Relaxed structures: ZrAl3

In ZrAl3, every Zr atom was replaced by Ti or Hf. Each began in the structure of ZrAl3, and the atoms and the lattice relaxed within its symmetry.

TiAl3 (I4/mmm), relaxed in PBE:
{"group": "I4/mmm", "cell": {"a": 3.896, "c": 16.684}, "sites": [["Al", "4c", 0, 0.5, 0], ["Al", "4d", 0, 0.5, 0.25], ["Al", "4e", 0, 0, 0.3752], ["Ti", "4e", 0, 0, 0.1191]]}

TiAl3 (I4/mmm), held on the lattice of ZrAl3, relaxed in PBE:
{"group": "I4/mmm", "cell": {"a": 4.013, "c": 17.353}, "sites": [["Al", "4c", 0, 0.5, 0], ["Al", "4d", 0, 0.5, 0.25], ["Al", "4e", 0, 0, 0.376], ["Ti", "4e", 0, 0, 0.1189]]}
